Relaxed structures: MgLaLuO4

In MgLaLuO4, every Lu atom was replaced by Al, Sc or Y. Each began in the structure of MgLaLuO4, and the atoms and the lattice relaxed within its symmetry.

MgLaLuO4 (I4mm), unstable to distortion according to a learned potential, relaxed in PBE (VASP):
{"group": "I4mm", "cell": {"a": 3.857, "c": 12.117}, "sites": [["La", "2a", 0, 0, 0.6422], ["Lu", "2a", 0, 0, 0.3692], ["Mg", "2a", 0, 0, 0.9943], ["O", "2a", 0, 0, 0.1875], ["O", "2a", 0, 0, 0.8236], ["O", "4b", 0, 0.5, 0.4916]]}

MgLaAlO4 (I4mm), unstable to distortion according to a learned potential, relaxed in PBE (VASP):
{"group": "I4mm", "cell": {"a": 3.867, "c": 11.555}, "sites": [["Al", "2a", 0, 0, 0.3731], ["La", "2a", 0, 0, 0.6457], ["Mg", "2a", 0, 0, 0.9814], ["O", "2a", 0, 0, 0.2167], ["O", "2a", 0, 0, 0.8187], ["O", "4b", 0, 0.5, 0.4822]]}

MgLaScO4 (I4mm), unstable to distortion according to a learned potential, relaxed in PBE (VASP):
{"group": "I4mm", "cell": {"a": 3.854, "c": 11.862}, "sites": [["La", "2a", 0, 0, 0.6414], ["Mg", "2a", 0, 0, 0.9878], ["O", "2a", 0, 0, 0.1988], ["O", "2a", 0, 0, 0.822], ["O", "4b", 0, 0.5, 0.4909], ["Sc", "2a", 0, 0, 0.3681]]}

MgLaYO4 (I4mm), unstable to distortion according to a learned potential, relaxed in PBE (VASP):
{"group": "I4mm", "cell": {"a": 3.867, "c": 12.204}, "sites": [["La", "2a", 0, 0, 0.641], ["Mg", "2a", 0, 0, 0.9952], ["O", "2a", 0, 0, 0.1858], ["O", "2a", 0, 0, 0.8233], ["O", "4b", 0, 0.5, 0.4936], ["Y", "2a", 0, 0, 0.3676]]}

MgLaScO4 (I4mm), held on the lattice of MgLaLuO4, relaxed in PBE (VASP):
{"group": "I4mm", "cell": {"a": 3.857, "c": 12.117}, "sites": [["La", "2a", 0, 0, 0.642], ["Mg", "2a", 0, 0, 0.9839], ["O", "2a", 0, 0, 0.2018], ["O", "2a", 0, 0, 0.8213], ["O", "4b", 0, 0.5, 0.4916], ["Sc", "2a", 0, 0, 0.3679]]}
